Relaxed structures: K2AuBr4

One point defect at a time was put into K2AuBr4: K vacancy; Au-on-Br antisite; Br-on-Au antisite. The perfect cell has 28 atoms. Its lattice was held, and the atoms relaxed.

A neutral K vacancy in K2AuBr4 (P4/mmm), 28-atom cell, relaxed in r2SCAN:
{"group": "Fmmm", "cell": {"a": 14.982, "b": 14.982, "c": 17.088}, "sites": [["Au", "16n", 0.2473, 0, 0.3738], ["Br", "32p", 0.1261, 0.12, 0.3747], ["Br", "32p", 0.1345, 0.121, 0.1267], ["K", "4b", 0, 0, 0.5], ["K", "8e", 0.25, 0.25, 0], ["K", "8f", 0.25, 0.25, 0.25], ["K", "8i", 0, 0, 0.2407]]}

A neutral K vacancy in K2AuBr4 (P4/mmm), 28-atom cell, relaxed in PBEsol:
{"group": "Fmmm", "cell": {"a": 14.737, "b": 14.737, "c": 17.118}, "sites": [["Au", "16n", 0.2469, 0, 0.3735], ["Br", "32p", 0.1247, 0.1209, 0.3746], ["Br", "32p", 0.134, 0.1222, 0.127], ["K", "4b", 0, 0, 0.5], ["K", "8e", 0.25, 0.25, 0], ["K", "8f", 0.25, 0.25, 0.25], ["K", "8i", 0, 0, 0.241]]}

A neutral Au-on-Br antisite in K2AuBr4 (P4/mmm), 28-atom cell, relaxed in r2SCAN:
{"group": "Imm2", "cell": {"a": 10.594, "b": 17.088, "c": 10.594}, "sites": [["Au", "2a", 0, 0, 0.0362], ["Au", "2a", 0, 0, 0.2859], ["Au", "2b", 0, 0.5, 0.0078], ["Au", "4d", 0, 0.243, 0.9946], ["Br", "2a", 0, 0, 0.7783], ["Br", "2b", 0, 0.5, 0.2366], ["Br", "2b", 0, 0.5, 0.7788], ["Br", "4c", 0.1806, 0, 0.4636], ["Br", "4c", 0.2303, 0, 0.0365], ["Br", "4d", 0, 0.2457, 0.7502], ["Br", "4d", 0, 0.2487, 0.2374], ["Br", "8e", 0.243, 0.2417, 0.9937], ["K", "8e", 0.2405, 0.1212, 0.7262], ["K", "8e", 0.2413, 0.3685, 0.758]]}

A neutral Au-on-Br antisite in K2AuBr4 (P4/mmm), 28-atom cell, relaxed in PBEsol:
{"group": "Imm2", "cell": {"a": 10.421, "b": 17.118, "c": 10.421}, "sites": [["Au", "2a", 0, 0, 0.0348], ["Au", "2a", 0, 0, 0.2878], ["Au", "2b", 0, 0.5, 0.0066], ["Au", "4d", 0, 0.2438, 0.9949], ["Br", "2a", 0, 0, 0.7776], ["Br", "2b", 0, 0.5, 0.2375], ["Br", "2b", 0, 0.5, 0.7754], ["Br", "4c", 0.1825, 0, 0.4639], ["Br", "4c", 0.2326, 0, 0.0363], ["Br", "4d", 0, 0.2458, 0.7488], ["Br", "4d", 0, 0.2506, 0.2394], ["Br", "8e", 0.245, 0.2418, 0.9939], ["K", "8e", 0.241, 0.1214, 0.7265], ["K", "8e", 0.2424, 0.3686, 0.758]]}

A neutral Br-on-Au antisite in K2AuBr4 (P4/mmm), 28-atom cell, relaxed in r2SCAN:
{"group": "I4/mmm", "cell": {"a": 10.594, "c": 17.088}, "sites": [["Au", "2b", 0, 0, 0.5], ["Au", "4e", 0, 0, 0.2605], ["Br", "2a", 0, 0, 0], ["Br", "8i", 0, 0.3124, 0], ["Br", "8j", 0, 0.2318, 0.5], ["Br", "16n", 0, 0.2385, 0.2588], ["K", "16m", 0.2316, 0.2316, 0.1174]]}

A neutral Br-on-Au antisite in K2AuBr4 (P4/mmm), 28-atom cell, relaxed in PBEsol:
{"group": "I4/mmm", "cell": {"a": 10.421, "c": 17.118}, "sites": [["Au", "2b", 0, 0, 0.5], ["Au", "4e", 0, 0, 0.2591], ["Br", "2a", 0, 0, 0], ["Br", "8i", 0, 0.3047, 0], ["Br", "8j", 0, 0.2358, 0.5], ["Br", "16n", 0, 0.2413, 0.2577], ["K", "16m", 0.2342, 0.2342, 0.1186]]}
